Crystal record: Al3InP2AsSb (Pmm2)

This crystal was derived from In4P2AsSb (Pmm2; itself made from In2PAs by substitution) by replacing 75% of the In by Al in an ordered pattern.

How was it computed?
PBEsol: plane-wave DFT (our DFT code), gave the structure
PET-OMat-S: machine-learned potential, relaxed for itself
BLYP: plane-wave DFT (VASP), relaxed for itself

Computing times, on virtual CPUs of a shared Intel Xeon (Granite Rapids) server
Method | k-points | One run
PBEsol (our DFT code) | 6×3×4 | 42 s on 1 CPU
BLYP (VASP) | 6×3×4 | not given
PET-OMat-S | n/a | under 1 s on 1 CPU
One run is the wall time to compute the 8-atom cell from scratch, at fixed geometry with those k-points, plus any analysis of its bands, orbitals and charges, which differs between methods.

The formation energy's elemental references include orthorhombic P.

Where are the atoms?
The crystal is orthorhombic (Pmm2). Its primitive cell in JSON:
{"lattice_angstrom": [[-4.0852, 0.0, 0.0], [0.0, 8.1917, 0.0], [0.0, 0.0, -5.7921]], "species": ["P", "P", "As", "Al", "Al", "Al", "In", "Sb"], "fractional": [[0.0, 0.754, 0.4894], [0.0, 0.246, 0.4894], [0.5, 0.5, 0.0304], [0.0, 0.0, 0.711], [0.5, 0.745, 0.2681], [0.5, 0.255, 0.2681], [0.0, 0.5, 0.752], [0.5, 0.0, 0.9916]]}

What does the calculation predict?
Band gap (eV): PBEsol gives 0.71, BLYP gives 0.65
Formation energy (eV/atom): PBEsol gives −0.319, PET-OMat-S gives −0.359
Volume per atom (Å³): PBEsol gives 24.23, PET-OMat-S gives 25.01, BLYP gives 26.13
Bulk modulus (GPa): PBEsol gives 69, PET-OMat-S gives 63

In PBEsol the gap is nearly direct; the valence edge is mainly Sb p and P p; the conduction edge is mainly Al p and In p.

What is known of its stability?
At 0 K, PBEsol finds no imaginary vibration at the zone centre. Its PBEsol energy of mixing from In4P2AsSb and Al4P2AsSb in the Pmm2 structure is +6 meV/atom.